Monoclinic Pb3GeTeSSe2 from first principles

This crystal was derived from Pb3SnS2Se2 (R-3m; itself made from PbS by substitution) by replacing 50% of the S by Te in an ordered pattern, then replacing Sn by Ge.

Structure relaxed by r2SCAN in the program VASP. Also run on that structure: the hybrid HSE06 (VASP). Relaxed separately: PBEsol (VASP).

Computing times, on virtual CPUs of a shared Intel Xeon server
Method | k-points | One run
r2SCAN (VASP) | 5×3×5 | not given
r2SCAN (GPAW) | 5×3×5 | 17 min on 8 CPUs
PBEsol (VASP) | 5×3×5 | not given
HSE06 (VASP) | 3×2×3 | not given
One run is the wall time to compute the 16-atom cell from scratch, at fixed geometry with those k-points, plus any analysis of its bands, orbitals and charges, which differs between methods.

A machine-learned potential finds that this structure, once disturbed, distorts and gains at least 28 meV per atom. Spin-orbit coupling is left out of the properties listed below, though the crystal holds Pb and Te. The formation energy's elemental references include the S8 molecule.

Property | Method and value
Band gap (eV) | r2SCAN gives 0.60, HSE06 gives 0.78, PBEsol gives 0.22
Formation energy (eV/atom) | r2SCAN gives −0.457, PBEsol gives −0.385
Volume per atom (Å³) | r2SCAN gives 28.13, PBEsol gives 27.04
Harmonic-mean electron mass (m_e) | r2SCAN gives 0.166

In r2SCAN the gap is nearly direct; the valence edge is mainly Se p, Pb s and Te p; the conduction edge is mainly Pb p and Ge p.

At 0 K, the machine-learned potential MACE-MPA-0 finds it unstable, with imaginary vibration at the zone centre (down to 115i cm⁻¹).

{"space_group": "C2/m (No. 12)", "abc_angstrom": [28.585, 4.291, 7.37], "angles": [90, 95.42, 90], "sites": [["S", "4i", 0.0513, 0, 0.6861], ["Te", "4i", 0.5572, 0, 0.1874], ["Se", "4i", 0.1806, 0, 0.0566], ["Se", "4i", 0.3094, 0, 0.4338], ["Ge", "2a", 0, 0, 0], ["Ge", "2d", 0, 0.5, 0.5], ["Pb", "4i", 0.3841, 0, 0.1511], ["Pb", "4i", 0.1262, 0, 0.3869], ["Pb", "4i", 0.7461, 0, 0.2395]]}